Relaxed structures: CaZrO3

Hydrostatic pressure was applied to CaZrO3. The atoms and the lattice relaxed at each pressure.

CaZrO3 (Pm-3m), unstable to distortion according to a learned potential, relaxed in LDA (GPAW):
{"group": "Pm-3m", "cell": {"a": 4.049}, "sites": [["Ca", "1a", 0, 0, 0], ["O", "3c", 0, 0.5, 0.5], ["Zr", "1b", 0.5, 0.5, 0.5]]}

CaZrO3 (Pm-3m), at 1.5 GPa, relaxed in PBEsol (Quantum ESPRESSO):
{"group": "Pm-3m", "cell": {"a": 4.083}, "sites": [["Ca", "1a", 0, 0, 0], ["O", "3c", 0, 0.5, 0.5], ["Zr", "1b", 0.5, 0.5, 0.5]]}

CaZrO3 (Pm-3m), at 1.5 GPa, relaxed in LDA (GPAW):
{"group": "Pm-3m", "cell": {"a": 4.038}, "sites": [["Ca", "1a", 0, 0, 0], ["O", "3c", 0, 0.5, 0.5], ["Zr", "1b", 0.5, 0.5, 0.5]]}

CaZrO3 (Pm-3m), at 3 GPa, relaxed in PBEsol (Quantum ESPRESSO):
{"group": "Pm-3m", "cell": {"a": 4.072}, "sites": [["Ca", "1a", 0, 0, 0], ["O", "3c", 0, 0.5, 0.5], ["Zr", "1b", 0.5, 0.5, 0.5]]}

CaZrO3 (Pm-3m), at 3 GPa, relaxed in LDA (GPAW):
{"group": "Pm-3m", "cell": {"a": 4.027}, "sites": [["Ca", "1a", 0, 0, 0], ["O", "3c", 0, 0.5, 0.5], ["Zr", "1b", 0.5, 0.5, 0.5]]}

CaZrO3 (Pm-3m), at 4.5 GPa, relaxed in PBEsol (Quantum ESPRESSO):
{"group": "Pm-3m", "cell": {"a": 4.06}, "sites": [["Ca", "1a", 0, 0, 0], ["O", "3c", 0, 0.5, 0.5], ["Zr", "1b", 0.5, 0.5, 0.5]]}

CaZrO3 (Pm-3m), at 4.5 GPa, relaxed in LDA (GPAW):
{"group": "Pm-3m", "cell": {"a": 4.017}, "sites": [["Ca", "1a", 0, 0, 0], ["O", "3c", 0, 0.5, 0.5], ["Zr", "1b", 0.5, 0.5, 0.5]]}

CaZrO3 (Pm-3m), at 4.5 GPa, relaxed in r2SCAN (VASP):
{"group": "Pm-3m", "cell": {"a": 4.08}, "sites": [["Ca", "1a", 0, 0, 0], ["O", "3c", 0, 0.5, 0.5], ["Zr", "1b", 0.5, 0.5, 0.5]]}
